Relaxed structures from a DFT study of S on F's site in MgF2 (P42/mnm)

They can include metastable forms and reference structures, such as a clean host or a free molecule. Learned potentials proposed many of the starting structures, and made any amorphous part.

A periodic cell (F127Mg64S, charge +3), relaxed in r2SCAN:
192
Lattice="-9.2388 -9.2388 0 9.2388 -9.2388 0 0 -9.2388 12.1788" pbc="T T T"
F 7.759 -10.678 0.004
F 6.062 -7.925 0.001
F 3.2 -6.039 0
Mg -0.1 -0.187 0.015
F -6.037 -10.653 0.057
F 1.5 -12.677 0.165
S 2.095 -17.046 1.229
F -0.785 -17.545 1.502
Mg -2.35 -16.205 1.513
F -3.727 -14.801 1.516
F 0.595 -14.835 1.494
Mg 2.35 -14.219 1.526
F -5.516 -12.967 1.524
F -0.964 -12.881 1.535
F 3.768 -12.924 1.53
Mg -6.952 -11.654 1.544
Mg 6.904 -11.604 1.52
Mg -2.374 -11.522 1.535
Mg 2.316 -11.371 1.511
F 0.817 -10.194 1.514
F 5.47 -10.235 1.504
F 3.692 -8.381 1.503
F -0.961 -8.346 1.515
Mg -2.34 -6.954 1.52
Mg 2.294 -6.958 1.508
F -3.785 -5.567 1.493
F 0.875 -5.573 1.516
F -0.916 -3.735 1.518
F -8.43 -10.296 1.559
F -3.78 -10.113 1.562
F -5.686 -8.407 1.661
F 1.546 -17.197 2.818
F 1.526 -12.729 2.844
F -3.186 -17.167 3.02
F -1.492 -15.279 3.044
Mg -4.627 -13.892 3.041
F 6.061 -12.506 3.047
F 7.75 -10.673 3.031
F -6.041 -10.631 3.037
Mg 4.614 -9.269 3.019
Mg -0.041 -9.24 3.049
F -3.285 -7.868 3.04
F 1.388 -7.887 3.022
F -1.47 -6.035 3.042
F 3.205 -6.04 3.017
Mg -0.019 -4.665 3.042
Mg -0.12 -18.625 3.062
F 3.177 -15.097 3.053
Mg -0.196 -13.864 3.075
Mg 4.775 -13.886 3.128
F -7.843 -12.508 3.068
F -3.229 -12.46 3.062
F 3.177 -10.662 3.067
F -1.469 -10.618 3.056
Mg -4.538 -9.372 3.213
F 0.922 -19.377 4.529
F -0.853 -17.553 4.515
F -3.722 -14.807 4.549
F 0.876 -14.828 4.483
F -5.514 -12.944 4.549
F 0.88 -10.247 4.52
F 5.503 -10.207 4.528
F 3.712 -8.344 4.519
Mg 2.307 -6.947 4.528
F 3.705 -17.55 4.551
Mg -2.342 -16.214 4.567
Mg 2.397 -16.073 4.64
F 5.519 -14.838 4.627
F 3.754 -12.961 4.568
F 8.332 -12.97 4.559
F -0.879 -12.927 4.594
Mg -6.938 -11.584 4.577
Mg -2.3 -11.57 4.607
Mg 2.328 -11.593 4.59
Mg 6.928 -11.582 4.585
F -0.91 -8.353 4.575
Mg -2.299 -6.969 4.595
F 0.887 -5.579 4.553
F -3.701 -10.199 4.689
F -6.019 -15.267 6.047
Mg 4.602 -9.262 6.01
F -1.375 -19.881 6.052
F 3.189 -19.861 6.076
Mg 0.02 -18.476 6.091
F -3.214 -17.131 6.076
F 1.432 -17.071 6.051
F -1.396 -15.289 6.058
F 3.223 -15.222 6.148
Mg -4.61 -13.868 6.058
Mg 0 -13.901 6.108
Mg 4.642 -13.858 6.147
F -7.84 -12.487 6.087
F -3.182 -12.493 6.105
F 1.424 -12.525 6.07
F 6.048 -12.503 6.081
F 3.197 -10.653 6.089
F -1.374 -10.642 6.1
Mg 0.021 -9.263 6.089
F -3.219 -7.875 6.106
F 1.426 -7.885 6.053
F -1.399 -6.042 6.099
Mg 0.008 -4.656 6.074
Mg 4.604 -18.488 6.16
F -3.687 -19.459 7.473
Mg -6.913 -16.188 7.539
F -0.893 -22.199 7.593
Mg -2.272 -20.822 7.578
Mg 2.304 -20.807 7.598
F 0.893 -19.419 7.611
F -5.515 -17.6 7.579
F -0.907 -17.58 7.605
F 3.707 -17.565 7.637
Mg -2.309 -16.188 7.59
Mg 6.938 -16.193 7.621
F -8.328 -14.806 7.625
F -3.692 -14.789 7.565
F 0.899 -14.808 7.615
F 5.536 -14.79 7.644
F -0.878 -12.953 7.613
F -5.506 -12.928 7.569
F 3.721 -12.931 7.638
Mg 2.295 -11.573 7.619
Mg -2.266 -11.536 7.61
F -3.709 -10.177 7.639
F 0.938 -10.146 7.627
F -0.851 -8.312 7.63
Mg 2.3 -16.188 7.651
Mg -4.537 -18.607 8.932
F -5.947 -15.214 9.023
Mg -4.552 -13.812 9.046
Mg -0.04 -23.103 9.101
F -3.241 -21.681 9.117
F -1.459 -19.851 9.115
F 3.185 -19.872 9.115
Mg -0.003 -18.508 9.132
Mg 4.615 -18.497 9.144
F -3.295 -17.114 9.134
F 6.056 -17.134 9.146
F -1.421 -15.287 9.12
Mg -0.002 -13.885 9.138
Mg 4.613 -13.879 9.149
F -3.153 -12.471 9.108
F 1.401 -12.466 9.146
Mg 0.059 -9.206 9.146
F 1.42 -21.767 9.152
F 1.396 -17.125 9.152
F -7.732 -17.04 9.186
F 3.201 -15.262 9.153
F 7.832 -15.272 9.155
F -1.355 -10.603 9.159
F 3.203 -10.588 9.165
Mg -6.889 -15.859 10.514
F -0.931 -22.122 10.612
F 3.798 -22.125 10.588
Mg -2.362 -20.766 10.626
Mg 2.326 -20.806 10.616
F -3.813 -19.339 10.585
F -0.945 -17.599 10.643
Mg -2.315 -16.199 10.629
F -3.727 -14.817 10.583
Mg -2.294 -11.557 10.614
F 0.795 -24.019 10.724
F 0.85 -19.488 10.69
F 5.513 -19.436 10.65
F 3.717 -17.581 10.661
F 8.46 -17.517 10.747
Mg 2.301 -16.193 10.664
Mg 6.91 -16.204 10.65
F 0.882 -14.811 10.659
F 5.518 -14.794 10.661
F -0.905 -12.961 10.656
F 3.723 -12.939 10.666
Mg 2.305 -11.586 10.667
F 0.953 -10.12 10.718
F -6.094 -17.349 11.476
F 3.122 -24.105 12.055
Mg -0.232 -23.039 12.145
F 3.184 -19.893 12.139
Mg -4.463 -13.821 12.066
F -1.507 -24.482 12.173
F -3.255 -21.669 12.169
F -1.506 -19.838 12.169
Mg -4.59 -18.589 12.155
Mg -0.049 -18.477 12.167
Mg 4.619 -18.502 12.158
F -3.335 -17.096 12.167
F 1.382 -17.127 12.174
F -1.471 -15.279 12.17
Mg -0.018 -13.901 12.173
Mg 4.606 -13.891 12.177
F -3.163 -12.478 12.152
F 1.389 -12.492 12.174

A periodic cell (F51Mg26S, charge +5), relaxed in r2SCAN:
78
Lattice="9.2388 0 -3.0447 0 4.6194 -9.1341 4.6194 9.2388 0" pbc="T T T"
F 10.218 12.909 -10.814
F 8.334 5.514 -10.659
Mg 6.872 6.967 -10.697
F 8.29 10.084 -10.685
Mg 11.412 11.374 -10.657
F 10.162 7.988 -10.577
Mg 4.747 4.363 -9.297
Mg 9.092 4.342 -9.181
F 10.52 6.104 -9.193
F 7.873 7.822 -9.194
Mg 4.644 9.621 -9.191
F 12.389 12.25 -9.182
F 7.951 12.379 -9.186
F 5.915 6.062 -9.072
F 10.507 10.586 -9.119
F 6.034 10.845 -9.126
F 2.992 7.544 -8.952
Mg 9.021 9.395 -9.017
Mg 4.638 6.889 -7.944
F 0.999 3.926 -7.692
F 8.376 5.406 -7.706
F 10.126 8.279 -7.676
F 5.531 8.492 -7.672
F 5.547 3.757 -7.639
F 3.481 5.411 -7.611
Mg 7.321 6.939 -7.596
F 3.572 9.954 -7.579
F 12.813 10.016 -7.632
Mg 11.481 11.471 -7.587
Mg 7.004 11.698 -7.631
S 1.85 6.708 -7.541
F 8.217 10.148 -7.49
Mg 11.533 6.945 -7.311
F 2.934 7.497 -6.638
F 5.776 6.216 -6.444
F 5.977 10.901 -6.172
F 7.847 3.133 -6.131
F 3.286 3.265 -6.102
Mg 9.238 4.488 -6.13
F 10.583 10.659 -6.061
Mg 4.713 4.509 -6.021
F 10.544 5.967 -6.027
F 7.844 7.862 -6.048
Mg 9.244 9.265 -6.033
Mg 4.734 9.547 -6.045
F 8.136 5.511 -4.779
F 3.693 5.644 -4.673
F 5.405 8.332 -4.682
Mg 6.924 2.291 -4.562
Mg 2.365 2.365 -4.629
F 0.973 3.762 -4.644
Mg 6.864 7.021 -4.564
F 10.144 8.328 -4.553
F 8.285 10.161 -4.568
F 8.346 0.923 -4.495
F 10.107 3.614 -4.496
F 5.623 3.8 -4.509
Mg 11.416 6.864 -4.494
Mg 8.969 4.749 -3.239
F 1.37 1.437 -3.147
F 3.263 3.276 -3.13
F 7.835 7.857 -3.077
Mg 13.618 9.031 -3.075
Mg 9.211 9.274 -3.091
F 5.971 1.439 -3.025
F 7.842 3.21 -3.018
Mg 4.626 4.672 -3.044
F 10.524 5.863 -3.03
F 5.972 6.096 -3.038
F 12.47 7.549 -2.979
Mg 4.597 9.265 -3.023
F 3.225 7.833 -2.882
Mg 2.353 2.349 -1.752
F 3.579 5.473 -1.561
Mg 6.937 7.011 -1.566
F 5.597 8.483 -1.467
F 3.687 0.914 -1.429
F 5.412 3.728 -1.365

A periodic cell (F127Mg64S, charge +5), relaxed in r2SCAN:
192
Lattice="-9.2388 -9.2388 0 9.2388 -9.2388 0 0 -9.2388 12.1788" pbc="T T T"
F -1.336 -15.278 0.023
F 1.388 -12.579 0.017
Mg 4.606 -9.277 0.003
F -3.326 -7.9 0.033
F 1.332 -7.876 0.027
F 6.075 -7.897 0.022
F 3.195 -6.05 0.041
Mg 4.59 -4.65 0
F 1.31 -3.171 0.019
F -1.421 -1.474 0.012
F 3.028 -15.568 0.171
Mg -4.576 -7.057 1.123
F -0.682 -17.459 1.474
Mg -2.339 -16.157 1.514
F -3.682 -14.75 1.515
F -0.868 -13.054 1.513
F 3.598 -13.103 1.546
F -5.549 -12.969 1.521
Mg -6.948 -11.61 1.521
Mg -2.314 -11.612 1.517
Mg 2.264 -11.57 1.524
Mg 6.926 -11.57 1.508
F -3.752 -10.151 1.515
F 0.891 -10.221 1.511
F 5.531 -10.188 1.515
F -8.239 -9.989 1.498
F -5.785 -8.477 1.538
F -0.924 -8.477 1.526
F 3.67 -8.405 1.514
Mg 2.283 -6.979 1.524
Mg -1.877 -6.897 1.549
F 0.794 -5.602 1.526
F -3.775 -5.424 1.464
F -0.982 -3.787 1.519
S 1.843 -16.394 1.596
F 0.948 -15.095 1.612
F 2.949 -15.616 2.48
F -3.493 -7.701 2.654
F -3.159 -17.134 3.006
F 1.316 -16.972 3.007
F -1.332 -15.285 3.027
Mg -4.641 -13.887 3.036
F 1.355 -12.555 3.021
F -7.918 -12.398 3.024
F 6.056 -12.407 3.039
F 3.244 -10.777 3.042
F -6.048 -10.672 3.036
F -1.404 -10.729 3.041
F 7.825 -10.709 3.004
Mg 4.606 -9.274 3.026
F 1.339 -7.874 3.025
F 3.202 -6.049 3.004
Mg -0.125 -18.631 3.068
Mg 4.683 -13.609 3.108
F -3.231 -12.457 3.051
Mg -4.623 -9.41 3.114
Mg 0.01 -9.325 3.058
F -1.452 -6.004 3.135
Mg 0.008 -4.602 3.062
Mg -0.184 -13.725 3.213
F 3.628 -17.478 4.428
F 5.354 -14.859 4.442
F 0.953 -19.31 4.531
F -0.855 -17.568 4.524
F -3.684 -14.772 4.528
F 0.974 -14.816 4.486
F -5.554 -12.959 4.53
F 5.541 -10.174 4.528
F -1.041 -8.377 4.486
F 3.681 -8.378 4.514
Mg 2.296 -6.954 4.511
F 0.905 -5.529 4.538
Mg -2.33 -16.198 4.561
F 3.583 -13.088 4.567
F 8.301 -12.959 4.553
Mg -6.954 -11.582 4.58
Mg 2.263 -11.576 4.59
Mg -2.354 -11.544 4.615
Mg 6.937 -11.547 4.598
F 0.872 -10.201 4.565
F -3.697 -10.08 4.61
Mg -2.34 -6.902 4.642
F -0.971 -12.947 4.716
Mg 2.278 -16.175 4.929
F -6.01 -15.29 6.009
Mg -4.633 -13.873 6.047
F 5.981 -12.506 6.03
Mg 4.602 -9.272 6.033
F 1.343 -7.857 5.999
F 1.361 -21.686 6.073
F -1.397 -19.904 6.072
F 3.198 -19.852 6.055
Mg -0.037 -18.514 6.14
F -3.23 -17.108 6.057
F 5.933 -17.048 6.074
F -1.359 -15.314 6.058
F 7.797 -15.256 6.099
F 1.377 -12.513 6.093
F -3.275 -12.436 6.099
F 3.223 -10.702 6.064
F -1.434 -10.635 6.103
Mg -0.046 -9.25 6.069
Mg -0.007 -4.636 6.063
Mg 4.604 -18.496 6.17
F 1.347 -17.111 6.237
Mg -0.028 -13.877 6.189
Mg 4.591 -13.866 6.163
F 3.224 -15.275 6.253
F -3.716 -19.42 7.546
Mg -6.944 -16.206 7.465
F -0.939 -22.232 7.568
Mg -2.332 -20.833 7.585
Mg 2.293 -20.802 7.6
F 0.898 -19.407 7.631
F -5.567 -17.608 7.552
F -0.96 -17.596 7.636
F 3.671 -17.589 7.644
Mg -2.335 -16.188 7.575
Mg 6.904 -16.185 7.642
F -8.323 -14.808 7.567
F -3.693 -14.764 7.566
F 5.523 -14.785 7.635
F -5.552 -12.958 7.563
Mg -2.329 -11.557 7.621
Mg 2.288 -11.558 7.61
F 0.907 -10.144 7.581
F -0.935 -8.331 7.591
F 0.898 -14.799 7.657
F -0.954 -12.969 7.653
F 3.678 -12.964 7.65
F -3.718 -10.154 7.651
Mg 2.28 -16.201 7.787
Mg -0.008 -23.147 9.037
Mg -4.636 -18.516 9.016
F -5.965 -15.282 8.981
Mg -4.622 -13.859 9.041
F 1.38 -21.761 9.12
F -3.247 -21.734 9.1
F -1.405 -19.922 9.093
F 3.209 -19.917 9.137
Mg -0.041 -18.512 9.142
F -7.818 -17.087 9.067
F -3.319 -17.051 9.127
F -1.459 -15.259 9.129
F 1.339 -12.445 9.133
F -1.381 -10.632 9.149
Mg 0.006 -9.236 9.086
Mg 4.594 -18.496 9.169
F 1.339 -17.108 9.231
F 6.013 -17.106 9.164
F 3.218 -15.293 9.227
F 7.871 -15.313 9.156
Mg -0.029 -13.874 9.158
Mg 4.602 -13.887 9.164
F -3.245 -12.489 9.166
F 3.194 -10.634 9.155
Mg -6.838 -16.141 10.391
F -0.934 -22.223 10.522
F -3.662 -19.428 10.483
F 3.591 -22.282 10.58
Mg -2.306 -20.843 10.574
Mg 2.26 -20.806 10.613
Mg -2.336 -16.186 10.584
Mg 2.267 -11.606 10.628
Mg -2.305 -11.543 10.606
F 0.871 -19.451 10.659
F 5.533 -19.408 10.669
F -1.007 -17.631 10.695
F 3.672 -17.619 10.7
F 8.428 -17.535 10.707
Mg 2.283 -16.2 10.722
Mg 6.92 -16.195 10.66
F 0.892 -14.774 10.678
F 5.553 -14.777 10.692
F -0.951 -12.964 10.672
F 3.678 -12.971 10.677
F 0.983 -10.056 10.697
F 0.955 -24.124 10.757
F -5.569 -17.596 10.795
F -3.909 -14.867 10.823
Mg -0.14 -23.002 12.021
Mg -4.544 -18.86 12.008
Mg 4.595 -22.785 12.091
F -1.457 -15.272 12.113
Mg -0.124 -9.406 12.133
F -3.252 -21.674 12.155
F 6.027 -21.637 12.16
F -6.046 -19.968 12.175
F -1.42 -19.964 12.162
F 3.257 -20.041 12.174
Mg -0.003 -18.561 12.154
Mg -0.005 -13.857 12.162

A periodic cell (F51Mg26S, charge +5), relaxed in r2SCAN:
78
Lattice="9.2388 0 -3.0447 0 4.6194 -9.1341 4.6194 9.2388 0" pbc="T T T"
F 8.895 5.341 -11.562
Mg 6.786 7.061 -10.626
F 10.235 8.052 -10.645
F 8.479 10.015 -10.56
Mg 11.463 11.489 -10.605
F 10.007 12.867 -10.643
F 6.176 5.921 -9.177
F 7.885 7.755 -9.159
F 3.216 7.937 -9.221
F 12.369 12.525 -9.197
Mg 4.692 4.637 -9.107
Mg 9.388 9.044 -9.098
Mg 4.688 9.319 -9.133
F 10.711 10.505 -9.092
F 6.183 10.582 -9.115
F 7.655 12.619 -9.065
Mg 9.121 4.475 -8.795
S 1.094 4.76 -8.624
F 5.393 12.673 -7.849
F 3.752 5.653 -7.652
F 13.03 10.308 -7.666
F 5.438 3.628 -7.6
Mg 6.938 6.941 -7.578
F 5.43 8.254 -7.624
F 8.556 10.06 -7.616
F 3.75 10.181 -7.613
Mg 7.203 11.326 -7.596
Mg 11.485 11.515 -7.608
F 8.461 5.668 -7.524
Mg 2.763 7.287 -7.523
F 10.217 8.197 -7.508
F 1.225 5.453 -6.857
F 7.8 3.401 -6.259
F 3.172 3.308 -6.184
Mg 4.613 4.679 -6.106
F 6.041 6.016 -6.087
F 10.751 6.002 -6.062
Mg 9.226 9.158 -6.052
Mg 4.71 9.321 -6.084
F 6.119 10.663 -6.13
Mg 9.277 4.686 -5.993
F 7.797 7.867 -6.042
F 3.247 7.964 -5.865
F 10.81 10.488 -5.855
F 12.513 8.106 -5.743
F 8.456 1.273 -4.78
Mg 7.036 2.714 -4.658
Mg 2.42 2.351 -4.623
F 5.516 3.807 -4.582
F 3.722 5.654 -4.592
F 8.422 10.176 -4.557
F 10.152 3.631 -4.531
F 0.964 3.689 -4.45
F 8.357 5.507 -4.453
Mg 6.908 6.93 -4.546
F 10.123 8.229 -4.485
F 5.51 8.369 -4.513
Mg 11.437 6.586 -4.403
Mg 2.548 7.124 -4.268
Mg 11.745 9.262 -4.292
F 3.319 3.351 -3.2
Mg 4.74 9.519 -3.169
F 6.207 1.226 -3.058
Mg 4.653 4.74 -3.08
F 12.211 7.835 -3.08
F 1.626 1.421 -3.016
F 7.817 3.197 -2.958
Mg 9.268 4.486 -2.966
F 6.039 6.08 -2.965
F 10.648 5.806 -2.893
F 7.712 7.892 -2.947
Mg 9.066 9.253 -2.949
Mg 2.526 2.556 -1.704
F 5.451 3.744 -1.55
F 3.782 5.582 -1.511
Mg 7.144 6.726 -1.504
F 3.711 1.017 -1.416
F 5.392 8.649 -0.904

A periodic cell (F127Mg64S, charge +5), relaxed in r2SCAN:
192
Lattice="-9.2388 -9.2388 0 9.2388 -9.2388 0 0 -9.2388 12.1788" pbc="T T T"
Mg 0.036 -13.873 0.01
F -3.181 -12.526 0.011
F 3.19 -10.725 0.032
Mg -0.011 -9.255 0.02
Mg -4.594 -9.207 0.004
F 1.437 -7.878 0.037
F -1.473 -5.976 0.029
F 3.23 -6.018 0.012
Mg 0.009 -4.686 0.017
F -1.355 -15.311 0.086
F -6.289 -10.478 0.134
Mg 4.449 -9.294 0.066
F -3.263 -3.342 0.094
S -8.136 -9.097 0.515
F -0.333 -17.745 0.584
F -8.512 -10.394 1.323
Mg -2.408 -16.118 1.532
F 1.015 -14.926 1.496
F -3.742 -14.836 1.512
F 3.592 -13.138 1.54
F -5.404 -13.005 1.511
F -0.866 -13.021 1.532
Mg -2.292 -11.573 1.516
Mg 2.256 -11.61 1.547
Mg 6.879 -11.579 1.513
F -3.809 -10.189 1.502
F 0.881 -10.208 1.511
F 5.505 -10.172 1.482
F -0.936 -8.322 1.503
F -5.598 -8.23 1.495
Mg -2.353 -6.954 1.515
Mg 2.308 -6.923 1.536
F -3.961 -5.684 1.538
F 0.924 -5.498 1.541
F -0.864 -3.622 1.478
Mg 2.777 -15.726 1.596
Mg -6.81 -11.83 1.595
F 3.791 -8.267 1.552
F 1.164 -17.595 2.322
F -3.035 -17.227 2.993
F -1.299 -15.425 2.976
F -3.186 -12.506 3.014
F 6.035 -12.462 3.034
F 3.231 -10.686 3.009
F -6.146 -10.601 2.971
F -1.426 -10.639 3.018
F 7.815 -10.587 2.962
Mg -0.012 -9.245 2.996
F -3.281 -7.851 3.029
F 1.412 -7.863 3.01
F -1.498 -5.956 2.986
F 3.224 -5.993 3.024
Mg -0.045 -4.63 3.045
Mg -4.572 -13.899 3.068
Mg 0.012 -13.913 3.066
Mg 4.65 -13.812 3.129
F 1.421 -12.553 3.067
F -7.892 -12.409 3.065
Mg -4.639 -9.266 3.054
Mg 4.619 -9.277 3.066
F 3.218 -15.235 3.316
Mg -0.1 -18.623 3.434
F 3.602 -17.6 4.542
F -3.66 -14.804 4.531
F -5.481 -12.922 4.515
F 8.334 -12.896 4.539
Mg -2.301 -11.565 4.53
F -3.762 -10.186 4.549
F 0.899 -10.176 4.498
F -0.925 -8.305 4.489
F 3.751 -8.317 4.542
Mg -2.328 -6.92 4.521
Mg 2.307 -6.934 4.509
F 0.886 -5.536 4.528
Mg -2.287 -16.177 4.616
F 0.884 -14.897 4.572
F 5.517 -14.75 4.616
F -0.912 -13.006 4.553
F 3.738 -12.907 4.616
Mg -6.882 -11.573 4.625
Mg 6.887 -11.585 4.616
Mg 2.304 -11.549 4.569
F 5.531 -10.18 4.565
F 0.974 -19.39 4.727
F -0.821 -17.502 4.712
Mg 2.403 -16.086 4.844
F 5.98 -17.075 6.038
F -5.998 -15.231 5.987
F 7.813 -15.219 6.02
F -1.407 -10.619 6.05
Mg -0.005 -9.236 5.952
F 1.408 -7.86 6.032
F 3.231 -19.87 6.13
F -1.403 -19.832 6.067
F -3.193 -17.118 6.095
F -1.398 -15.259 6.128
Mg -4.587 -13.856 6.053
Mg -0.018 -13.86 6.11
Mg 4.63 -13.803 6.15
F -7.81 -12.486 6.089
F -3.195 -12.458 6.06
F 1.397 -12.484 6.085
F 6.037 -12.459 6.142
F 3.183 -10.615 6.098
Mg -4.619 -9.253 6.082
Mg 4.618 -9.25 6.091
Mg 0.002 -4.613 6.057
F 1.435 -17.087 6.197
Mg 0.023 -18.471 6.282
F 3.242 -15.185 6.264
Mg -6.885 -16.14 7.456
Mg 6.903 -16.132 7.49
Mg -2.302 -11.527 7.54
F -0.963 -8.286 7.453
F -0.866 -22.127 7.574
Mg -2.294 -20.758 7.635
Mg 2.306 -20.821 7.622
F -3.751 -19.414 7.643
F -5.528 -17.56 7.605
F 3.747 -17.515 7.614
Mg -2.329 -16.189 7.637
F -8.326 -14.793 7.576
F -3.688 -14.769 7.566
F 0.912 -14.764 7.636
F -5.486 -12.913 7.56
Mg 2.273 -11.538 7.595
F 0.848 -10.149 7.562
F 0.903 -19.434 7.714
F -0.915 -17.566 7.72
Mg 2.307 -16.148 7.73
F 5.495 -14.809 7.654
F -0.877 -12.878 7.656
F 3.702 -12.892 7.685
F -3.671 -10.102 7.658
F -5.969 -15.185 8.94
F 7.83 -15.176 8.944
Mg 0.029 -9.037 8.867
Mg -4.584 -13.83 9.043
F -3.18 -12.455 9.046
Mg 0.017 -23.059 9.062
F -3.196 -21.731 9.143
Mg -4.657 -18.486 9.13
Mg 4.499 -18.483 9.1
F -7.741 -17.081 9.06
F -1.424 -15.241 9.147
Mg 0.009 -13.897 9.133
Mg 4.627 -13.854 9.13
F 1.443 -21.765 9.156
F -1.423 -19.876 9.185
F 3.196 -19.895 9.151
Mg -0.004 -18.494 9.221
F -3.279 -17.078 9.184
F 1.436 -17.119 9.198
F 3.228 -15.244 9.222
F 1.348 -12.4 9.195
F 3.053 -10.555 9.226
F 6.169 -17.245 9.375
F -1.403 -10.439 9.352
F 8.467 -17.305 10.384
Mg -6.803 -16.005 10.382
F 0.85 -24.15 10.646
F 3.752 -22.183 10.615
Mg 7.107 -15.803 10.566
F -3.705 -14.728 10.618
Mg 2.412 -11.712 10.647
F -0.937 -22.307 10.655
Mg -2.324 -20.811 10.665
Mg 2.29 -20.819 10.659
F -3.847 -19.452 10.685
F 5.454 -19.511 10.662
F 0.9 -19.433 10.705
F -5.691 -17.578 10.735
F 3.756 -17.581 10.696
F -0.906 -17.549 10.705
Mg -2.302 -16.166 10.654
Mg 2.303 -16.188 10.706
F 0.919 -14.784 10.674
F 5.539 -14.788 10.661
F -0.863 -12.988 10.678
F 3.808 -12.946 10.701
Mg -2.419 -11.938 10.686
Mg 7.058 -18.5 10.756
F 0.799 -9.835 11.297
F 7.604 -19.883 12.008
F -6.078 -15.274 11.998
F 6.278 -17.278 12.09
Mg -4.659 -13.888 12.137
F 1.434 -21.792 12.165
F -1.433 -19.891 12.173
F -3.264 -17.056 12.154
Mg 4.665 -13.914 12.177
F 1.461 -12.486 12.177

A periodic cell (F51Mg26S, charge +5), relaxed in r2SCAN:
78
Lattice="9.2388 0 -3.0447 0 4.6194 -9.1341 4.6194 9.2388 0" pbc="T T T"
Mg 13.421 13.755 -11.912
F 10.103 12.695 -10.967
F 10.051 8.275 -10.717
Mg 11.509 11.278 -10.717
Mg 6.855 6.924 -10.585
F 8.442 10.121 -10.649
F 8.331 5.627 -10.503
Mg 5.366 4.069 -9.184
F 3.153 7.99 -9.167
F 6.089 10.857 -9.21
F 8.105 12.55 -9.166
F 12.064 12.612 -9.206
Mg 9.296 4.641 -9.072
F 5.893 5.911 -9.123
F 7.745 7.855 -9.111
Mg 9.208 9.149 -9.104
Mg 4.849 9.339 -9.09
F 10.601 10.591 -9.129
F 2.271 5.648 -8.749
F 13.035 10.288 -7.752
F 8.371 10.212 -7.656
F 8.326 5.547 -7.624
Mg 6.917 6.918 -7.597
F 10.13 8.195 -7.626
F 5.537 8.302 -7.625
F 3.795 10.129 -7.619
Mg 11.522 11.448 -7.572
Mg 7.013 11.655 -7.631
F 5.421 12.947 -7.636
Mg 2.366 7.269 -7.487
F 5.522 3.604 -7.383
F 1.57 5.984 -6.172
Mg 9.178 9.229 -6.178
F 7.768 3.114 -6.055
F 3.182 3.453 -6.15
Mg 9.014 4.584 -6.105
F 5.962 6.027 -6.093
F 7.755 7.886 -6.088
Mg 4.787 9.285 -6.111
F 10.786 10.413 -6.053
F 6.144 10.703 -6.104
F 3.336 7.877 -5.993
Mg 4.754 4.546 -5.905
F 10.769 5.7 -5.947
F 10.052 8.207 -4.723
Mg 2.424 2.458 -4.638
F 9.859 3.564 -4.581
F 8.248 5.56 -4.556
Mg 2.338 6.835 -4.572
Mg 6.885 6.999 -4.568
Mg 11.476 6.995 -4.626
F 8.417 10.264 -4.59
Mg 6.907 2.205 -4.531
F 0.836 3.641 -4.514
F 5.538 3.583 -4.457
F 3.812 5.528 -4.49
F 5.498 8.391 -4.487
F 13.144 10.045 -4.488
F 10.751 5.674 -3.26
Mg 9.314 9.146 -3.265
Mg 4.331 9.266 -3.23
Mg 9.021 4.542 -3.06
F 12.348 7.675 -3.073
F 6.098 1.209 -2.98
F 7.739 3.121 -3.01
F 3.172 3.336 -2.983
Mg 4.817 4.663 -3.025
F 3.185 7.791 -3.038
F 7.777 7.988 -3.032
F 6.216 10.414 -2.98
F 6.085 6.13 -2.942
F 3.485 0.988 -1.583
F 5.515 3.712 -1.482
Mg 2.337 4.288 -1.545
F 3.774 5.559 -1.515
Mg 7.22 6.893 -1.516
S 1.992 1.266 -1.288
F 6.083 8.984 -1.256
